Computed properties of Cr2Fe2Ni (Fmm2)

This crystal was modelled from Mn2Fe2Ni (Fmm2; itself made from Fe by substitution) by replacing Mn by Cr.

How was it computed?
PBE: plane-wave DFT, gave the structure
PET-OMat-S: machine-learned potential, relaxed for itself

Computing times, on virtual CPUs of a shared Intel Xeon (Granite Rapids) server
Method | k-points | One run
PBE | 15×15×15 | 1.9 min on 16 CPUs
PET-OMat-S | n/a | under 1 s on 1 CPU
One run is the wall time to compute the 5-atom cell from scratch, at fixed geometry with those k-points, plus any analysis of its bands, orbitals and charges, which differs between methods.

The density of states is a broadened average over interpolated bands, and can be 20% or more from the value at the Fermi level itself. The spins were started parallel, and another order may lie lower.

Where are the atoms?
The crystal is orthorhombic (Fmm2). Its primitive cell in extended XYZ format, in Å:
5
Lattice="0 1.957 9.8934 1.4669 0 9.8934 1.4669 1.957 0" pbc="T T T"
Cr 1.467 1.957 0.022
Cr 1.467 1.957 7.921
Fe 1.467 1.957 15.826
Fe 1.467 1.957 3.94
Ni 1.467 1.957 11.864

What does the calculation predict?
Property | PBE | PET-OMat-S
Formation energy (eV/atom) | 0.040 | 0.042
Spin moment per atom (μB) | 0.90 | n/a
Volume per atom (Å³) | 11.36 | 11.32
Bulk modulus (GPa) | n/a | 176
Density of states at E_F (states/eV per atom) | 0.91 | n/a

It has no band gap in PBE, and the states at the Fermi level are mainly Cr d and Fe d.

What is known of its stability?
At 0 K, PET-OMat-S finds no imaginary vibration in a supercell of 20 atoms. In PBE it is unstable against its elements.